Computed properties of ZrTiNbSb (I4/mmm)

ZrTiNbSb was modelled from Ti2NbSb (P4/mmm) by replacing 50% of the Ti by Zr in an ordered pattern.

Structure relaxed by r2SCAN in a DFT program. Relaxed separately: the hybrid HSE06, PBEsol and the machine-learned potential PET-OMat-S.

Computing times, on virtual CPUs of a shared AMD EPYC server
Method | k-points | One run
r2SCAN | 8×8×8 | 61 s on 1 CPU
PBEsol | 8×8×8 | 51 s on 1 CPU
r2SCAN+SOC | 8×8×8 | 2.1 min on 2 CPUs
HSE06 | 7×7×7 | 1.9 min on 8 CPUs
PET-OMat-S | n/a | under 1 s on 1 CPU
One run is the wall time to compute the 8-atom cell from scratch, at fixed geometry with those k-points, plus any analysis of its bands, orbitals and charges, which differs between methods.

HSE06 tends to make a metal's bands too wide and its moments too large, so a GGA is often nearer to measurement. The density of states is a broadened average over interpolated bands, and can be 20% or more from the value at the Fermi level itself.

Property | r2SCAN | HSE06 | PBEsol | PET-OMat-S
Formation energy (eV/atom) | −0.396 | −0.420 | −0.387 | −0.333
Volume per atom (Å³) | 19.67 | 19.41 | 19.04 | 19.85
Bulk modulus (GPa) | 127 | 135 | 133 | 118
Density of states within 0.4 eV of E_F (states/eV per atom) | 0.71 | 0.53 | 0.75 | n/a
Shear modulus (GPa) | 64 | 71 | 65 | 46
Debye temperature from elasticity (K) | 360 | 378 | 360 | 307

It has no band gap in r2SCAN, and the states at the Fermi level are mainly Ti d, Nb d and Zr d. It has none in HSE06 either.

At 0 K, PBEsol finds no imaginary vibration at the zone centre. Its r2SCAN energy of mixing from Ti2NbSb and Zr2NbSb in the P4/mmm structure is +36 meV/atom.

Tetragonal, I4/mmm (No. 139), with a = 5.067 Å, c = 12.254 Å
Zr 4e (0, 0, 0.1276)
Ti 4e (0, 0, 0.3726)
Nb 4d (0, 1/2, 1/4)
Sb 4c (0, 1/2, 0)